Relaxed structures: SnPb3STe3

In SnPb3STe3, a fraction x of the Te atoms was replaced by Se. Every composition used one cell of 8 atoms with 3 of these sites, and the atoms and the lattice relaxed.

SnPb3STe3 (Pmm2), relaxed in SOGGA11 (VASP):
{"group": "Pmm2", "cell": {"a": 4.419, "b": 8.861, "c": 6.394}, "sites": [["Pb", "1b", 0, 0.5, 0.5052], ["Pb", "2h", 0.5, 0.2294, 0.0122], ["S", "1a", 0, 0, 0.0489], ["Sn", "1a", 0, 0, 0.4703], ["Te", "1b", 0, 0.5, 0.0091], ["Te", "2h", 0.5, 0.2437, 0.5131]]}

SnPb3STe3 (Pmm2), relaxed in r2SCAN (VASP):
{"group": "Pmm2", "cell": {"a": 4.494, "b": 8.985, "c": 6.515}, "sites": [["Pb", "1b", 0, 0.5, 0.4995], ["Pb", "2h", 0.5, 0.2323, 0.0081], ["S", "1a", 0, 0, 0.057], ["Sn", "1a", 0, 0, 0.4583], ["Te", "1b", 0, 0.5, 0.0151], ["Te", "2h", 0.5, 0.2444, 0.519]]}

SnPb3STe2Se (Pm), relaxed in PBEsol (our DFT code):
{"group": "Pm", "cell": {"a": 6.33, "b": 4.36, "c": 8.718, "beta": 90.72}, "sites": [["Pb", "1a", 0.0136, 0, 0.7726], ["Pb", "1a", 0.9901, 0, 0.2325], ["Pb", "1b", 0.5041, 0.5, 0.4873], ["S", "1b", 0.0531, 0.5, 0.0012], ["Se", "1a", 0.5151, 0, 0.2412], ["Sn", "1b", 0.4716, 0.5, 0.0127], ["Te", "1a", 0.522, 0, 0.7535], ["Te", "1b", 0.0144, 0.5, 0.499]]}

SnPb3STeSe2 (Pmm2), relaxed in PBEsol (our DFT code):
{"group": "Pmm2", "cell": {"a": 4.301, "b": 8.607, "c": 6.219}, "sites": [["Pb", "1b", 0, 0.5, 0.5082], ["Pb", "2h", 0.5, 0.2297, 0.9971], ["S", "1a", 0, 0, 0.0529], ["Se", "2h", 0.5, 0.2438, 0.5156], ["Sn", "1a", 0, 0, 0.4813], ["Te", "1b", 0, 0.5, 0.0162]]}

SnPb3STeSe2 (Pmm2), relaxed in SOGGA11 (VASP):
{"group": "Pmm2", "cell": {"a": 4.286, "b": 8.603, "c": 6.176}, "sites": [["Pb", "1b", 0, 0.5, 0.504], ["Pb", "2h", 0.5, 0.2278, 0.0061], ["S", "1a", 0, 0, 0.0531], ["Se", "2h", 0.5, 0.2426, 0.5047], ["Sn", "1a", 0, 0, 0.499], ["Te", "1b", 0, 0.5, 0.0064]]}

SnPb3SSe3 (Pmm2), relaxed in SOGGA11 (VASP):
{"group": "Pmm2", "cell": {"a": 4.233, "b": 8.482, "c": 6.044}, "sites": [["Pb", "1b", 0, 0.5, 0.5069], ["Pb", "2h", 0.5, 0.2407, 0.0081], ["S", "1a", 0, 0, 0.0336], ["Se", "1b", 0, 0.5, 0.0105], ["Se", "2h", 0.5, 0.242, 0.5082], ["Sn", "1a", 0, 0, 0.5004]]}

SnPb3SSe3 (Pmm2), relaxed in r2SCAN (VASP):
{"group": "Pmm2", "cell": {"a": 4.305, "b": 8.602, "c": 6.176}, "sites": [["Pb", "1b", 0, 0.5, 0.5009], ["Pb", "2h", 0.5, 0.2431, 0.0114], ["S", "1a", 0, 0, 0.0586], ["Se", "1b", 0, 0.5, 0.0119], ["Se", "2h", 0.5, 0.2455, 0.5027], ["Sn", "1a", 0, 0, 0.4844]]}
